Relaxed structures: FePd

Hydrostatic pressure was applied to FePd. The atoms and the lattice relaxed at each pressure.

FePd (P4/mmm), spin-polarized, relaxed in PBE (Quantum ESPRESSO):
{"group": "P4/mmm", "cell": {"a": 2.719, "c": 3.764}, "sites": [["Fe", "1a", 0, 0, 0], ["Pd", "1d", 0.5, 0.5, 0.5]]}

FePd (P4/mmm), at 2.5 GPa, spin-polarized, relaxed in PBEsol (VASP):
{"group": "P4/mmm", "cell": {"a": 2.652, "c": 3.696}, "sites": [["Fe", "1a", 0, 0, 0], ["Pd", "1d", 0.5, 0.5, 0.5]]}

FePd (P4/mmm), at 2.5 GPa, spin-polarized, relaxed in PBE (Quantum ESPRESSO):
{"group": "P4/mmm", "cell": {"a": 2.705, "c": 3.749}, "sites": [["Fe", "1a", 0, 0, 0], ["Pd", "1d", 0.5, 0.5, 0.5]]}

FePd (P4/mmm), at 2.5 GPa, spin-polarized, relaxed in r2SCAN (VASP):
{"group": "P4/mmm", "cell": {"a": 2.697, "c": 3.719}, "sites": [["Fe", "1a", 0, 0, 0], ["Pd", "1d", 0.5, 0.5, 0.5]]}

FePd (P4/mmm), at 5 GPa, spin-polarized, relaxed in PBEsol (VASP):
{"group": "P4/mmm", "cell": {"a": 2.642, "c": 3.681}, "sites": [["Fe", "1a", 0, 0, 0], ["Pd", "1d", 0.5, 0.5, 0.5]]}

FePd (P4/mmm), at 5 GPa, spin-polarized, relaxed in PBE (Quantum ESPRESSO):
{"group": "P4/mmm", "cell": {"a": 2.692, "c": 3.734}, "sites": [["Fe", "1a", 0, 0, 0], ["Pd", "1d", 0.5, 0.5, 0.5]]}

FePd (P4/mmm), at 5 GPa, spin-polarized, relaxed in r2SCAN (VASP):
{"group": "P4/mmm", "cell": {"a": 2.685, "c": 3.705}, "sites": [["Fe", "1a", 0, 0, 0], ["Pd", "1d", 0.5, 0.5, 0.5]]}

FePd (P4/mmm), at 7.5 GPa, spin-polarized, relaxed in PBEsol (VASP):
{"group": "P4/mmm", "cell": {"a": 2.633, "c": 3.667}, "sites": [["Fe", "1a", 0, 0, 0], ["Pd", "1d", 0.5, 0.5, 0.5]]}

FePd (P4/mmm), at 7.5 GPa, spin-polarized, relaxed in PBE (Quantum ESPRESSO):
{"group": "P4/mmm", "cell": {"a": 2.68, "c": 3.719}, "sites": [["Fe", "1a", 0, 0, 0], ["Pd", "1d", 0.5, 0.5, 0.5]]}

FePd (P4/mmm), at 7.5 GPa, spin-polarized, relaxed in r2SCAN (VASP):
{"group": "P4/mmm", "cell": {"a": 2.675, "c": 3.691}, "sites": [["Fe", "1a", 0, 0, 0], ["Pd", "1d", 0.5, 0.5, 0.5]]}

FePd (P4/mmm), at 10 GPa, spin-polarized, relaxed in PBEsol (VASP):
{"group": "P4/mmm", "cell": {"a": 2.624, "c": 3.655}, "sites": [["Fe", "1a", 0, 0, 0], ["Pd", "1d", 0.5, 0.5, 0.5]]}

FePd (P4/mmm), at 10 GPa, spin-polarized, relaxed in PBE (Quantum ESPRESSO):
{"group": "P4/mmm", "cell": {"a": 2.669, "c": 3.704}, "sites": [["Fe", "1a", 0, 0, 0], ["Pd", "1d", 0.5, 0.5, 0.5]]}

FePd (P4/mmm), at 10 GPa, spin-polarized, relaxed in r2SCAN (VASP):
{"group": "P4/mmm", "cell": {"a": 2.664, "c": 3.678}, "sites": [["Fe", "1a", 0, 0, 0], ["Pd", "1d", 0.5, 0.5, 0.5]]}
